Computed properties of VMoS2TeSe (Pm)

This crystal was derived from WMoS2Te2 (R3m; itself made from WS2 by substitution) by replacing W by V, then replacing 50% of the Te by Se in an ordered pattern.

rev-vdW-DF2: plane-wave DFT (VASP), gave the structure
HSE06+D3(BJ): hybrid DFT (VASP), at the rev-vdW-DF2 geometry

Computing times, on virtual CPUs of a shared Intel Xeon server
Method | k-points | One run
rev-vdW-DF2 (VASP) | 10×6×3 | not given
r2SCAN+D3(BJ) (VASP) | 10×6×3 | not given
TM (VASP) | 10×6×3 | not given
HSE06+D3(BJ) (VASP) | 6×3×2 | not given
PBEsol+DMFT (w2dynamics) | 10×6×4 | 24 min on 16 CPUs
One run is the wall time to compute the 12-atom cell from scratch, at fixed geometry with those k-points, plus any analysis of its bands, orbitals and charges, which differs between methods. DMFT's k-points and times are for primitive cells, which can have fewer atoms, and one run covers its bands and all the iterations of its loop.

The formation energy's elemental references include the S8 molecule. The density of states is a broadened average over interpolated bands, and can be 20% or more from the value at the Fermi level itself. Bulk VMoS2TeSe was computed with parallel spins. At its relaxed geometry under rev-vdW-DF2, one antiparallel start ends about 35 meV per magnetic atom higher, and no other order was tried.

Property | rev-vdW-DF2 | HSE06+D3(BJ)
Formation energy (eV/atom) | −0.746 | n/a
Spin moment per atom (μB) | 0.12 | 0.17
Volume per atom (Å³) | 20.07 | n/a
Density of states within 0.4 eV of E_F (states/eV per atom) | 0.36 | n/a

It has no band gap in rev-vdW-DF2, and the states at the Fermi level are mainly V d. r2SCAN+D3(BJ) in the program VASP disagrees on the density of states within 0.4 eV of E_F, giving 0.22 states/eV per atom. Dynamical mean-field theory (PBEsol+DMFT in w2dynamics; U = 3.2 eV and J = 0.53 eV on Mo d; U = 4.9 eV and J = 0.64 eV on V d; a static U of 3 eV on S p and 3 eV on Se p and 2 eV on Te p) describes the paramagnet at 600 K. Such results depend on U and J, and some true Mott insulators stay metals. The paramagnet is a metal whose quasiparticles are damped, so its mass enhancement is rough. It has a mass enhancement of 1.6 and no large unscreened d moment.

Its rev-vdW-DF2 energy of mixing from VMoS2Te2 and VMoS2Se2 in the R3m structure is −4 meV/atom.

data_VMoS2TeSe
_symmetry_space_group_name_H-M 'Pm'
_symmetry_Int_Tables_number 6
_cell_length_a 5.696
_cell_length_b 3.296
_cell_length_c 12.928
_cell_angle_alpha 90
_cell_angle_beta 97.04
_cell_angle_gamma 90
loop_
_atom_site_label
_atom_site_fract_x
_atom_site_fract_y
_atom_site_fract_z
S1 0.7149 0 0.1309
S2 0.2165 0.5 0.136
S3 0.1168 0 0.3621
S4 0.6147 0.5 0.3594
Mo1 0.9787 0.5 0.4772
Mo2 0.4849 0 0.4778
Se1 0.1493 0.5 0.898
Te1 0.647 0 0.8782
Te2 0.19 0 0.6287
Se2 0.6858 0.5 0.6098
V1 0.024 0 0.0268
V2 0.5147 0.5 0.0271